Computed properties of Ge2Ga2S5 (P-3m1)

Ge2Ga2S5 was built from Ge2Ga2Te5 (P-3m1; itself made from Ge2Sb2Te5 by substitution) by replacing Te by S.

Quantum ESPRESSO relaxed the cell in rev-vdW-DF2, with PseudoDojo 0.4.1 norm-conserving PBE pseudopotentials, cutoffs of 80 Ry for the orbitals and 320 Ry for the density, and Gaussian smearing of 0.1 eV. A copy was also relaxed with LDA (GPAW).

Computing times, on virtual CPUs of a shared server
Method | k-points | One run
rev-vdW-DF2 (Quantum ESPRESSO) | 10×10×2 | not given
LDA (GPAW) | 10×10×2 | 80 s on 2 CPUs
MS2 (GPAW) | 10×10×2 | 3 min on 2 CPUs
One run is the wall time to compute the 9-atom cell from scratch, at fixed geometry with those k-points, plus any analysis of its bands, orbitals and charges, which differs between methods.

A machine-learned potential finds that this structure, once disturbed, distorts and gains at least 28 meV per atom. The density of states is a broadened average over interpolated bands, and can be 20% or more from the value at the Fermi level itself. The formation energy's elemental references include the S8 molecule.

Trigonal, P-3m1 (No. 164), with a = 3.661 Å, c = 15.009 Å
Ga 2c (0, 0, 0.3262)
Ge 2d (2/3, 1/3, 0.1081)
S 1a (0, 0, 0), 2d (1/3, 2/3, 0.2124), 2d (2/3, 1/3, 0.3999)

At 0 K, local-orbital LDA in the program CP2K finds it unstable against strain.

Formation energy (eV/atom): rev-vdW-DF2 gives −0.502, LDA gives −0.532
Volume per atom (Å³): rev-vdW-DF2 gives 19.36, LDA gives 18.21
Density of states at E_F (states/eV per atom): rev-vdW-DF2 gives 0.10, LDA gives 0.13

It has no band gap in rev-vdW-DF2.